Monoclinic ScHfFeGe2 from first principles

This crystal was derived from ScZrFeGe2 (C2/m) by replacing Zr by Hf.

We optimised the atoms and lattice with plane-wave r2SCAN, keeping the symmetry. For comparison we relaxed it with the hybrid HSE06, PBEsol and the machine-learned potential MACE-MPA-0.

Computing times, on virtual CPUs of a shared AMD EPYC server
Method | k-points | One run
r2SCAN | 10×10×4 | 2.6 min on 1 CPU
PBEsol | 10×10×4 | 2.1 min on 1 CPU
r2SCAN+rVV10 | 10×10×4 | 56 s on 2 CPUs
HSE06 | 10×10×4 | 88 s on 12 CPUs
MACE-MPA-0 | n/a | under 1 s on 1 CPU
One run is the wall time to compute the 10-atom cell from scratch, at fixed geometry with those k-points, plus any analysis of its bands, orbitals and charges, which differs between methods.

The properties listed below are for a state with no moment on Fe. HSE06 tends to make a metal's bands too wide and its moments too large, so a GGA is often nearer to measurement. The density of states is a broadened average over interpolated bands, and can be 20% or more from the value at the Fermi level itself.

{"space_group": "C2/m (No. 12)", "abc_angstrom": [9.94, 3.958, 9.582], "angles": [90, 118.77, 90], "sites": [["Sc", "4i", 0.0009, 0, 0.1717], ["Fe", "4i", 0.2779, 0, 0.1284], ["Ge", "4i", 0.6499, 0, 0.0725], ["Ge", "4i", 0.5178, 0, 0.3727], ["Hf", "4i", 0.184, 0, 0.6023]]}

At 0 K, PBEsol finds no imaginary vibration at the zone centre.

Property | Method and value
Formation energy (eV/atom) | r2SCAN gives −0.566, HSE06 gives −0.425, PBEsol gives −0.706, MACE-MPA-0 gives −0.627
Volume per atom (Å³) | r2SCAN gives 16.52, HSE06 gives 16.51, PBEsol gives 16.21, MACE-MPA-0 gives 16.84
Bulk modulus (GPa) | r2SCAN gives 141, PBEsol gives 144, MACE-MPA-0 gives 124
Density of states at E_F (states/eV per atom) | r2SCAN gives 0.62, HSE06 gives 0.44, PBEsol gives 0.69
Shear modulus (GPa) | r2SCAN gives 82, PBEsol gives 78, MACE-MPA-0 gives 60
Debye temperature from elasticity (K) | r2SCAN gives 402, PBEsol gives 391, MACE-MPA-0 gives 347

It has no band gap in r2SCAN, and the states at the Fermi level are mainly Fe d and Hf d. It has none in HSE06 either.